LiCa2BiO (P4/mmm)

This crystal was modelled from LiCa2PO (P4/mmm) by replacing P by Bi.

Method
HSE06: hybrid DFT (VASP), gave the structure
r2SCAN: meta-GGA DFT (VASP), relaxed for itself
MACE-MPA-0: machine-learned potential, relaxed for itself
rMS-RPBEl: meta-GGA DFT (VASP), relaxed for itself

Computing times, on virtual CPUs of a shared AMD EPYC server
Method | k-points | One run
HSE06 (VASP) | 4×4×4 | 4.4 min on 16 CPUs
r2SCAN (VASP) | 6×6×7 | 2.9 min on 1 CPU
rMS-RPBEl (VASP) | 6×6×7 | 2.5 min on 1 CPU
r2SCAN+D3(BJ) (VASP) | 6×6×7 | 2.7 min on 1 CPU
r2SCAN50 (VASP) | 3×3×4 | 2.7 min on 4 CPUs
MACE-MPA-0 | n/a | under 1 s on 1 CPU
One run is the wall time to compute the 5-atom cell from scratch, at fixed geometry with those k-points, plus any analysis of its bands, orbitals and charges, which differs between methods. Semilocal runs correct the energies, forces and stresses of HSE06 (VASP) for a coarse k-mesh, and a single run's time leaves them out.

Spin-orbit coupling is left out of the properties listed below, though the crystal holds Bi. rMS-RPBEl is a regularised meta-GGA “made simple”, meant for molecules on metals. rMS-RPBEl typically makes a semiconductor's gap 0.8 eV too narrow. The HSE06 k-mesh is coarse, which can put its gap about 0.05 eV off.

Structure
{"space_group": "P4/mmm (No. 123)", "abc_angstrom": [4.797, 4.797, 4.452], "angles": [90, 90, 90], "sites": [["Li", "1a", 0, 0, 0], ["O", "1b", 0, 0, 0.5], ["Bi", "1c", 0.5, 0.5, 0], ["Ca", "2e", 0, 0.5, 0.5]]}

Properties
Property | HSE06 | r2SCAN | MACE-MPA-0 | rMS-RPBEl
Band gap (eV) | 0.96 | 0.66 | n/a | 0.50
Formation energy (eV/atom) | −1.707 | −1.823 | −1.658 | −1.541
Volume per atom (Å³) | 20.49 | 20.47 | 20.73 | 21.33
Bulk modulus (GPa) | n/a | n/a | 50 | n/a
Harmonic-mean electron mass (m_e) | n/a | 0.164 | n/a | 0.155
Harmonic-mean hole mass (m_e) | n/a | 0.13 | n/a | 0.12

In HSE06 the gap is direct; the valence edge is mainly Bi p; the conduction edge is mainly Ca d. r2SCAN50 typically makes a semiconductor's gap 2.2 eV too wide. The hybrid r2SCAN50 in the program VASP disagrees on the band gap, giving 3.09 eV. Local-orbital LDA in the program SIESTA disagrees on the band gap, giving 0.08 eV.

Stability
At 0 K, PBEsol in the program VASP finds no imaginary vibration at the zone centre.